Relaxed structures: HCrO2

One point defect at a time was put into HCrO2: H vacancy; O vacancy (site 1 of 2); Cr vacancy. The perfect cell has 32 atoms. Its lattice was held, and the atoms relaxed.

HCrO2 (Cc), spin-polarized, relaxed in r2SCAN:
{"group": "Cc", "cell": {"a": 5.882, "b": 8.69, "c": 5.69, "beta": 121.07}, "sites": [["Cr", "4a", 0.0079, 0.1171, 0.0149], ["Cr", "4a", 0.008, 0.383, 0.5151], ["H", "4a", 0.2479, 0.1493, 0.496], ["H", "4a", 0.248, 0.3508, 0.9961], ["O", "4a", 0.1846, 0.2442, 0.3691], ["O", "4a", 0.1847, 0.2558, 0.8692], ["O", "4a", 0.3323, 0.4943, 0.1656], ["O", "4a", 0.3324, 0.0056, 0.666]]}

HCrO2 (started in Cc), spin-polarized, relaxed in PBEsol (doubtful: it relaxed to a cell whose proportions differ from the given one's by over 8%):
{"group": "Pc", "cell": {"a": 2.871, "b": 4.326, "c": 5.64, "beta": 120.52}, "sites": [["Cr", "2a", 0.985, 0.2388, 0.9866], ["H", "2a", 0.4994, 0.2825, 0.4993], ["O", "2a", 0.338, 0.017, 0.3363], ["O", "2a", 0.6316, 0.4821, 0.6318]]}

HCrO2 (started in Cc), spin-polarized, relaxed in r2SCAN+rVV10:
{"group": "Pc", "cell": {"a": 2.932, "b": 4.329, "c": 5.677, "beta": 121.03}, "sites": [["Cr", "2a", 0.0158, 0.2349, 0.0149], ["H", "2a", 0.4963, 0.2964, 0.4964], ["O", "2a", 0.3691, 0.4876, 0.3689], ["O", "2a", 0.6647, 0.012, 0.6658]]}

A neutral H vacancy in HCrO2 (Cc), 32-atom cell, spin-polarized, relaxed in r2SCAN:
31
Lattice="5.8821 0 0.0027 -0.0022 -4.3452 -4.8742 -0.0022 4.3452 -4.8742" pbc="T T T"
O 1.454 -0.03 -8.933
O 4.421 -0.024 -8.926
Cr 4.347 -1.045 -7.28
H 2.939 1.316 -7.328
H 5.868 1.317 -7.348
Cr 1.483 -1.022 -7.247
O 5.833 -0.004 -6.502
O 2.933 0.052 -6.449
O 1.475 -2.122 -5.522
O 4.404 -2.121 -5.538
O 1.464 2.206 -5.496
O 4.424 2.211 -5.503
H 1.491 -1.311 -4.906
H 4.391 -1.309 -4.924
H 1.451 3.033 -4.893
H 4.435 3.034 -4.901
Cr 0.008 -3.32 -4.806
Cr 2.941 -3.337 -4.832
Cr -0.001 0.999 -4.81
Cr 2.956 1.062 -4.684
O 1.484 -0.031 -4.044
O 4.392 -0.035 -4.047
O 2.986 2.241 -3.185
O 0.005 -2.211 -3.079
O 2.943 -2.221 -3.078
O 5.87 2.125 -3.087
H 5.873 1.31 -2.465
Cr 4.404 -1.009 -2.35
Cr 1.495 -1.001 -2.347
O 0.001 0.049 -1.619
O 2.931 -0.027 -1.576

A neutral H vacancy in HCrO2 (Cc), 32-atom cell, spin-polarized, relaxed in r2SCAN+rVV10:
31
Lattice="5.864 0 0.0033 -0.0027 -4.3286 -4.8643 -0.0027 4.3286 -4.8643" pbc="T T T"
O 1.45 -0.033 -8.918
O 4.406 -0.028 -8.91
Cr 4.335 -1.045 -7.262
H 2.929 1.299 -7.31
H 5.849 1.299 -7.328
Cr 1.479 -1.023 -7.233
O 5.816 0.001 -6.491
O 2.923 0.056 -6.437
O 1.471 -2.111 -5.511
O 4.39 -2.108 -5.525
O 1.46 2.202 -5.486
O 4.409 2.206 -5.492
H 1.486 -1.295 -4.893
H 4.377 -1.292 -4.908
H 1.447 3.033 -4.88
H 4.42 3.033 -4.888
Cr 0.007 -3.303 -4.796
Cr 2.932 -3.322 -4.824
Cr -0.001 0.999 -4.801
Cr 2.945 1.06 -4.678
O 1.478 -0.036 -4.039
O 4.38 -0.041 -4.041
O 2.973 2.227 -3.177
O 0.003 -2.207 -3.071
O 2.934 -2.217 -3.073
O 5.852 2.113 -3.081
H 5.855 1.292 -2.456
Cr 1.489 -1.002 -2.344
Cr 4.388 -1.007 -2.346
O 2.925 -0.023 -1.574
O 0 0.052 -1.618

A neutral O vacancy (site 1 of 2) in HCrO2 (Cc), 32-atom cell, spin-polarized, relaxed in r2SCAN:
31
Lattice="5.8821 0 0.0027 -0.0022 -4.3452 -4.8742 -0.0022 4.3452 -4.8742" pbc="T T T"
O 1.456 -0.057 -8.901
O 4.409 -0.061 -8.905
H 2.937 1.266 -7.306
Cr 1.456 -1.03 -7.206
Cr 4.426 -1.03 -7.206
O 2.936 0.023 -6.473
O 5.874 -0.027 -6.452
O 1.466 -2.165 -5.478
O 4.411 -2.165 -5.48
O 1.467 2.19 -5.503
O 4.413 2.189 -5.503
H 1.469 -1.333 -4.871
H 4.408 -1.335 -4.874
H 1.462 2.995 -4.879
H 4.416 2.996 -4.881
Cr -0.001 -3.377 -4.769
Cr 2.941 -3.365 -4.777
Cr 0.001 0.973 -4.82
Cr 2.943 0.985 -4.778
O 1.466 -0.081 -4.04
O 4.406 -0.081 -4.039
O 2.939 -2.255 -3.054
H 5.879 -2.047 -3.077
O -0.001 2.103 -3.073
O 2.94 2.103 -3.059
H -0.001 1.298 -2.46
H 2.941 1.294 -2.45
Cr 4.431 -1.052 -2.346
Cr 1.458 -1.047 -2.344
O 2.937 -0.015 -1.602
O 5.879 0.012 -1.581

A neutral O vacancy (site 1 of 2) in HCrO2 (Cc), 32-atom cell, spin-polarized, relaxed in r2SCAN+rVV10:
31
Lattice="5.864 0 0.0033 -0.0027 -4.3286 -4.8643 -0.0027 4.3286 -4.8643" pbc="T T T"
O 1.451 -0.061 -8.885
O 4.394 -0.065 -8.888
H 2.927 1.248 -7.287
Cr 1.45 -1.03 -7.191
Cr 4.413 -1.029 -7.191
O 2.926 0.027 -6.461
O 5.855 -0.019 -6.442
O 1.461 -2.152 -5.468
O 4.396 -2.153 -5.469
O 1.462 2.186 -5.491
O 4.399 2.185 -5.491
H 1.465 -1.317 -4.859
H 4.392 -1.317 -4.86
H 1.457 2.996 -4.866
H 4.402 2.998 -4.867
Cr -0.001 -3.356 -4.756
Cr 2.932 -3.349 -4.769
Cr 0.001 0.973 -4.811
Cr 2.933 0.985 -4.768
O 1.46 -0.084 -4.032
O 4.392 -0.085 -4.032
H 5.861 -2.054 -3.076
O -0.001 2.09 -3.067
O 2.931 2.091 -3.053
O 2.93 -2.251 -3.048
H -0.002 1.281 -2.452
H 2.932 1.278 -2.442
Cr 4.418 -1.055 -2.342
Cr 1.454 -1.049 -2.34
O 2.928 -0.014 -1.601
O 5.86 0.014 -1.578

A neutral Cr vacancy in HCrO2 (Cc), 32-atom cell, spin-polarized, relaxed in r2SCAN:
31
Lattice="5.8821 0 0.0027 -0.0022 -4.3452 -4.8742 -0.0022 4.3452 -4.8742" pbc="T T T"
H 5.038 -0.151 -9.454
O 1.644 -0.095 -8.841
O 4.327 0.046 -8.82
H 5.824 1.367 -7.779
H 2.876 1.346 -7.381
Cr 1.385 -0.99 -7.312
Cr 4.385 -1.069 -7.204
O 2.909 0.012 -6.469
O 0.008 -0.071 -6.422
O 1.537 -2.168 -5.693
O 4.313 -2.242 -5.646
O 4.373 2.065 -5.641
O 1.434 2.204 -5.574
H 1.279 -1.529 -5.003
H 1.481 3.004 -4.962
H 4.911 -1.955 -4.933
Cr 2.934 0.98 -4.858
Cr 2.882 -3.337 -4.839
Cr 5.78 1.119 -4.758
O 1.451 0.093 -4.019
O 4.364 0.056 -3.953
O 5.835 -2.042 -3.171
O 5.837 2.294 -3.201
O 2.883 -2.201 -3.12
O 2.898 2.131 -3.104
H 2.886 1.33 -2.501
Cr 1.433 -0.99 -2.427
Cr 4.361 -1.052 -2.327
O 2.891 -0.01 -1.602
H 5.805 0.892 -1.636
O 5.839 -0.075 -1.549

A neutral Cr vacancy in HCrO2 (Cc), 32-atom cell, spin-polarized, relaxed in PBEsol:
31
Lattice="5.7418 0 0.0041 -0.0033 -4.3256 -4.8586 -0.0033 4.3256 -4.8586" pbc="T T T"
H 4.941 -0.135 -9.479
O 1.592 -0.092 -8.824
O 4.217 0.025 -8.821
H 5.669 1.316 -7.622
Cr 1.364 -1.002 -7.287
H 2.806 1.251 -7.318
Cr 4.282 -1.061 -7.193
O 2.827 0.053 -6.483
O 5.729 -0.025 -6.419
O 4.195 -2.202 -5.604
O 1.505 -2.093 -5.631
O 4.247 2.1 -5.638
O 1.388 2.209 -5.54
H 1.378 -1.352 -4.959
H 4.886 -2.029 -4.912
H 1.43 3.031 -4.916
Cr 2.788 -3.309 -4.817
Cr 2.888 1.015 -4.832
Cr 5.621 1.079 -4.749
O 1.396 0.044 -4.025
O 4.252 0.029 -3.921
O 5.698 2.234 -3.162
O 2.801 -2.231 -3.1
O 5.678 -2.082 -3.134
O 2.829 2.095 -3.085
H 2.809 1.268 -2.458
Cr 1.397 -1.011 -2.421
Cr 4.235 -1.059 -2.33
H 5.654 0.913 -1.837
O 2.795 0.033 -1.595
O 5.688 -0.044 -1.564

A neutral Cr vacancy in HCrO2 (Cc), 32-atom cell, spin-polarized, relaxed in r2SCAN+rVV10:
31
Lattice="5.864 0 0.0033 -0.0027 -4.3286 -4.8643 -0.0027 4.3286 -4.8643" pbc="T T T"
H 5.033 -0.135 -9.445
O 1.632 -0.094 -8.822
O 4.309 0.035 -8.814
H 5.793 1.344 -7.727
H 2.872 1.319 -7.357
Cr 1.381 -0.989 -7.291
Cr 4.368 -1.065 -7.19
O 2.898 0.022 -6.473
O 0.001 -0.058 -6.418
O 1.537 -2.135 -5.666
O 4.294 -2.22 -5.625
O 4.372 2.075 -5.65
O 1.421 2.2 -5.553
H 1.333 -1.457 -4.985
H 4.94 -1.991 -4.929
H 1.464 3.004 -4.942
Cr 2.869 -3.319 -4.827
Cr 2.918 0.993 -4.836
Cr 5.761 1.1 -4.751
O 1.419 0.072 -4.021
O 4.35 0.049 -3.926
O 5.807 -2.055 -3.163
O 5.816 2.273 -3.174
O 2.874 -2.2 -3.108
O 2.885 2.115 -3.092
H 2.873 1.307 -2.486
Cr 1.419 -1.002 -2.417
Cr 4.347 -1.053 -2.319
H 5.781 0.898 -1.722
O 2.88 -0.006 -1.6
O 5.815 -0.061 -1.546
